Relaxed structures: PdTe

In PdTe, one Te atom in 16 was replaced by Se or Bi. All runs used one cell of 32 atoms, in which the atoms and the lattice relaxed.

PdTe (P63/mmc), relaxed in SG4 (VASP):
{"group": "P6_3/mmc", "cell": {"a": 4.145, "c": 5.603}, "sites": [["Pd", "2a", 0, 0, 0], ["Te", "2c", "1/3", "2/3", 0.25]]}

Se substituting for Te in PdTe (P63/mmc), 1 in 16, relaxed in r2SCAN (our DFT code):
{"group": "P-6m2", "cell": {"a": 8.323, "c": 11.486}, "sites": [["Pd", "2h", "1/3", "2/3", 0.1251], ["Pd", "2h", "1/3", "2/3", 0.3745], ["Pd", "6n", 0.3289, 0.1644, 0.1239], ["Pd", "6n", 0.3344, 0.1672, 0.3746], ["Se", "1a", 0, 0, 0], ["Te", "1b", 0, 0, 0.5], ["Te", "2i", "2/3", "1/3", 0.2468], ["Te", "3j", 0.5001, 0.0001, 0], ["Te", "3k", 0.5001, 0.0003, 0.5], ["Te", "6n", 0.1659, 0.3317, 0.2487]]}

Se substituting for Te in PdTe (P63/mmc), 1 in 16, relaxed in PBEsol (our DFT code):
{"group": "P-6m2", "cell": {"a": 8.275, "c": 11.238}, "sites": [["Pd", "2h", "1/3", "2/3", 0.1252], ["Pd", "2h", "1/3", "2/3", 0.3746], ["Pd", "6n", 0.3277, 0.1638, 0.1238], ["Pd", "6n", 0.3345, 0.1673, 0.3746], ["Se", "1a", 0, 0, 0], ["Te", "1b", 0, 0, 0.5], ["Te", "2i", "2/3", "1/3", 0.2464], ["Te", "3j", 0.5001, 0.0001, 0], ["Te", "3k", 0.5002, 0.0003, 0.5], ["Te", "6n", 0.1659, 0.3319, 0.2487]]}

Se substituting for Te in PdTe (P63/mmc), 1 in 16, relaxed in SG4 (VASP):
{"group": "P-6m2", "cell": {"a": 8.254, "c": 11.205}, "sites": [["Pd", "2h", "1/3", "2/3", 0.1252], ["Pd", "2h", "1/3", "2/3", 0.3747], ["Pd", "6n", 0.3273, 0.1637, 0.1238], ["Pd", "6n", 0.3347, 0.1673, 0.3745], ["Se", "1a", 0, 0, 0], ["Te", "1b", 0, 0, 0.5], ["Te", "2i", "2/3", "1/3", 0.246], ["Te", "3j", 0.5001, 0.0002, 0], ["Te", "3k", 0.5002, 0.0005, 0.5], ["Te", "6n", 0.166, 0.332, 0.2489]]}

Se substituting for Te in PdTe (P63/mmc), 1 in 16, relaxed in HSE06 (our DFT code):
{"group": "P-6m2", "cell": {"a": 8.281, "c": 11.399}, "sites": [["Pd", "2h", "1/3", "2/3", 0.125], ["Pd", "2h", "1/3", "2/3", 0.3744], ["Pd", "6n", 0.3284, 0.1642, 0.124], ["Pd", "6n", 0.3345, 0.1673, 0.3746], ["Se", "1a", 0, 0, 0], ["Te", "1b", 0, 0, 0.5], ["Te", "2i", "2/3", "1/3", 0.247], ["Te", "3j", 0.5003, 0.0007, 0], ["Te", "3k", 0.5001, 0.0001, 0.5], ["Te", "6n", 0.1659, 0.3319, 0.2488]]}

Bi substituting for Te in PdTe (P63/mmc), 1 in 16, relaxed in r2SCAN (our DFT code):
{"group": "P-6m2", "cell": {"a": 8.378, "c": 11.466}, "sites": [["Bi", "1a", 0, 0, 0], ["Pd", "2h", "1/3", "2/3", 0.1247], ["Pd", "2h", "1/3", "2/3", 0.3741], ["Pd", "6n", 0.3335, 0.1668, 0.3755], ["Pd", "6n", 0.3417, 0.1709, 0.1254], ["Te", "1b", 0, 0, 0.5], ["Te", "2i", "2/3", "1/3", 0.2578], ["Te", "3j", 0.5007, 0.0013, 0], ["Te", "3k", 0.0024, 0.5012, 0.5], ["Te", "6n", 0.1652, 0.3304, 0.2467]]}

Bi substituting for Te in PdTe (P63/mmc), 1 in 16, relaxed in PBEsol (our DFT code):
{"group": "P-6m2", "cell": {"a": 8.325, "c": 11.235}, "sites": [["Bi", "1a", 0, 0, 0], ["Pd", "2h", "1/3", "2/3", 0.1248], ["Pd", "2h", "1/3", "2/3", 0.3743], ["Pd", "6n", 0.3332, 0.1666, 0.3755], ["Pd", "6n", 0.3427, 0.1713, 0.1258], ["Te", "1b", 0, 0, 0.5], ["Te", "2i", "2/3", "1/3", 0.2571], ["Te", "3j", 0.5003, 0.0005, 0], ["Te", "3k", 0.0021, 0.5011, 0.5], ["Te", "6n", 0.1655, 0.331, 0.2475]]}

Bi substituting for Te in PdTe (P63/mmc), 1 in 16, relaxed in SG4 (VASP):
{"group": "P-6m2", "cell": {"a": 8.306, "c": 11.2}, "sites": [["Bi", "1a", 0, 0, 0], ["Pd", "2h", "1/3", "2/3", 0.1248], ["Pd", "2h", "1/3", "2/3", 0.3742], ["Pd", "6n", 0.333, 0.1665, 0.3755], ["Pd", "6n", 0.3435, 0.1717, 0.1259], ["Te", "1b", 0, 0, 0.5], ["Te", "2i", "2/3", "1/3", 0.2575], ["Te", "3j", 0.5002, 0.0003, 0], ["Te", "3k", 0.0022, 0.5011, 0.5], ["Te", "6n", 0.1655, 0.3309, 0.2475]]}

Bi substituting for Te in PdTe (P63/mmc), 1 in 16, relaxed in HSE06 (our DFT code):
{"group": "P-6m2", "cell": {"a": 8.334, "c": 11.39}, "sites": [["Bi", "1a", 0, 0, 0], ["Pd", "2h", "1/3", "2/3", 0.1246], ["Pd", "2h", "1/3", "2/3", 0.3741], ["Pd", "6n", 0.3333, 0.1666, 0.3755], ["Pd", "6n", 0.3434, 0.1717, 0.1257], ["Te", "1b", 0, 0, 0.5], ["Te", "2i", "2/3", "1/3", 0.2592], ["Te", "3j", 0.5007, 0.0013, 0], ["Te", "3k", 0.0021, 0.5011, 0.5], ["Te", "6n", 0.1652, 0.3304, 0.2466]]}
